BaSnTi2O7 (Imma)

BaSnTi2O7 was built from BaZrTi2O7 (Imma; itself made from Y2Mo2O7 by substitution) by replacing Zr by Sn.

The geometry is from r2SCAN (our DFT code, 500 eV cutoff) under symmetry constraints. Single-point runs followed with the hybrid B3LYP (VASP). Values from PBEsol (VASP) follow a separate relaxation.

Computing times, on virtual CPUs of a shared Intel Xeon (Granite Rapids) server
Method | k-points | One run
r2SCAN (our DFT code) | 4×4×4 | 80 s on 1 CPU
r2SCAN (VASP) | 4×4×4 | not given
PBEsol (VASP) | 4×4×4 | not given
LAK (VASP) | 4×4×4 | not given
B3LYP (VASP) | 2×2×2 | not given
One run is the wall time to compute the 22-atom cell from scratch, at fixed geometry with those k-points, plus any analysis of its bands, orbitals and charges, which differs between methods.

A machine-learned potential finds that this structure, once disturbed, distorts and gains at least 97 meV per atom.

The crystal is orthorhombic (Imma). Its primitive cell in fractional coordinates:
a, b, c = 7.375, 7.375, 7.375 Å; α, β, γ = 124.12°, 120.08°, 86.44°
O 0.1813 0.4313 0.75
O 0.8187 0.5687 0.25
O 0.8326 0.6538 0.7144
O 0.5606 0.8818 0.2144
O 0.8326 0.1182 0.1788
O 0.8069 0.0569 0.75
O 0.463 0.713 0.75
O 0.4394 0.6538 0.3212
O 0.4394 0.1182 0.7856
O 0.537 0.287 0.25
O 0.1931 0.9431 0.25
O 0.1674 0.8818 0.8212
O 0.5606 0.3462 0.6788
O 0.1674 0.3462 0.2856
Ti 0 0 0
Ti 0.5 0 0.5
Ti 0.5 0.5 0.5
Ti 0.5 0 0
Sn 0.5 0.5 0
Sn 0 0.5 0.5
Ba 0 0 0.5
Ba 0 0.5 0

Band gap (eV): r2SCAN gives 1.71, B3LYP gives 2.98, PBEsol gives 1.12
Formation energy (eV/atom): r2SCAN gives −2.763, PBEsol gives −2.639
Volume per atom (Å³): r2SCAN gives 12.43, PBEsol gives 12.34
Harmonic-mean electron mass (m_e): r2SCAN gives 0.479, PBEsol gives 0.430

In r2SCAN the gap is direct; the valence edge is mainly O p; the conduction edge is mainly Ti d and Sn s.

At 0 K, the machine-learned potential SevenNet-0 finds it unstable, with imaginary vibration at the zone centre (down to 248i cm⁻¹).